Tetragonal Ba2Zn from first principles

The starting structure is a calculated one from the Alexandria database (agm003200018).

PBEsol: plane-wave DFT (our DFT code), gave the structure
HSE06: hybrid DFT (our DFT code), relaxed for itself

Computing times, on virtual CPUs of a shared AMD EPYC server
Method | k-points | One run
PBEsol (our DFT code) | 7×7×7 | 25 s on 1 CPU
r2SCAN (our DFT code) | 7×7×7 | 44 s on 1 CPU
OFR2 (VASP) | 7×7×7 | not given
HSE06 (our DFT code) | 6×6×6 | 41 s on 6 CPUs
One run is the wall time to compute the 6-atom cell from scratch, at fixed geometry with those k-points, plus any analysis of its bands, orbitals and charges, which differs between methods.

The plasma energy is the unscreened one, from the bands' slopes on the Fermi surface, which was sampled on a fine grid of its own, and not on the k-mesh. It is not the plasmon's energy, which is shifted by transitions between bands. Among metals that have been measured, Drude fits to optical data mostly come within 10% of such values for simple and noble metals. They are up to about 40% lower for transition metals and their compounds, and lower still for strongly correlated ones. The mean over directions is a root mean square. The resistivity is only the part that phonons cause in a perfect, ordered crystal, by the Boltzmann equation with harmonic phonons and no thermal expansion. In tests, half of 74 compounds measured 1.1 to 2 times r2SCAN's value, or 1.2 to 2.1 times PBEsol's, in part from their defects. A quarter measured more, carbides often several times as much, and a few about a third less than was computed. With a mean free path under about 3 nm a real metal's resistivity begins to saturate. That is left out, and may be why PBEsol puts titanium's and vanadium's about 25% high. Vanadium's is 60% high in r2SCAN, which makes its coupling too strong. The mean over directions is the inverse of the mean conductivity, and is near a polycrystal's value. HSE06 tends to make a metal's bands too wide and its moments too large, so a GGA is often nearer to measurement.

Method | Formation energy (eV/atom) | Volume per atom (Å³) | Resistivity from phonons at 300 K (mean over directions), in μΩ cm | Drude plasma energy (mean over directions), in eV
PBEsol | −0.062 | 40.21 | 86 | 3.11
HSE06 | −0.064 | 45.42 | n/a | n/a

It has no band gap in PBEsol. It has none in HSE06 either. r2SCAN in our DFT code disagrees on the resistivity from phonons at 300 K (mean over directions), giving 64 μΩ cm.

At 0 K, PBEsol finds no imaginary vibration in a supercell of 48 atoms.

The crystal is tetragonal (I4/mcm). Its primitive cell in extended XYZ format, in Å:
6
Lattice="-4.0087 4.0087 3.7538 4.0087 -4.0087 3.7538 4.0087 4.0087 -3.7538" pbc="T T T"
Zn 0 0 1.877
Zn 0 0 5.631
Ba 1.537 5.546 0
Ba 2.471 -1.537 3.754
Ba 2.471 1.537 0
Ba 1.537 2.471 3.754